Relaxed structures: GaSb

In GaSb, every Sb atom was replaced by N, P or As. Each began in the structure of GaSb, and the atoms and the lattice relaxed within its symmetry.

GaSb (F-43m), relaxed in vdW-DF-cx (VASP):
{"group": "F-43m", "cell": {"a": 6.133}, "sites": [["Ga", "4a", 0, 0, 0], ["Sb", "4c", 0.25, 0.25, 0.25]]}

GaN (F-43m), relaxed in vdW-DF-cx (VASP):
{"group": "F-43m", "cell": {"a": 4.505}, "sites": [["Ga", "4a", 0, 0, 0], ["N", "4c", 0.25, 0.25, 0.25]]}

GaP (F-43m), relaxed in vdW-DF-cx (VASP):
{"group": "F-43m", "cell": {"a": 5.45}, "sites": [["Ga", "4a", 0, 0, 0], ["P", "4c", 0.25, 0.25, 0.25]]}
